Relaxed structures: Mo2C

Biaxial strain was applied to Mo2C in the (001) plane. Positive strain is tensile. The atoms and the rest of the lattice relaxed, so that the only stress is the imposed one.

Mo2C (Pbcn), -1% biaxial strain in the (001) plane, relaxed in LDA:
{"group": "Pbcn", "cell": {"a": 4.642, "b": 5.908, "c": 5.191}, "sites": [["C", "4c", 0, 0.3778, 0.75], ["Mo", "8d", 0.2444, 0.1219, 0.5784]]}

Mo2C (Pbcn), -0.5% biaxial strain in the (001) plane, relaxed in LDA:
{"group": "Pbcn", "cell": {"a": 4.666, "b": 5.937, "c": 5.17}, "sites": [["C", "4c", 0, 0.3776, 0.75], ["Mo", "8d", 0.2449, 0.1221, 0.5789]]}

Mo2C (Pbcn), +0.5% biaxial strain in the (001) plane, relaxed in LDA:
{"group": "Pbcn", "cell": {"a": 4.712, "b": 5.997, "c": 5.128}, "sites": [["C", "4c", 0, 0.377, 0.75], ["Mo", "8d", 0.2458, 0.1224, 0.5802]]}

Mo2C (Pbcn), +1% biaxial strain in the (001) plane, relaxed in LDA:
{"group": "Pbcn", "cell": {"a": 4.736, "b": 6.027, "c": 5.108}, "sites": [["C", "4c", 0, 0.3767, 0.75], ["Mo", "8d", 0.2463, 0.1226, 0.5808]]}

Mo2C (Pbcn), +1% biaxial strain in the (001) plane, other dimensions held, relaxed in LDA:
{"group": "Pbcn", "cell": {"a": 4.736, "b": 6.027, "c": 5.149}, "sites": [["C", "4c", 0, 0.3768, 0.75], ["Mo", "8d", 0.2467, 0.1227, 0.5803]]}
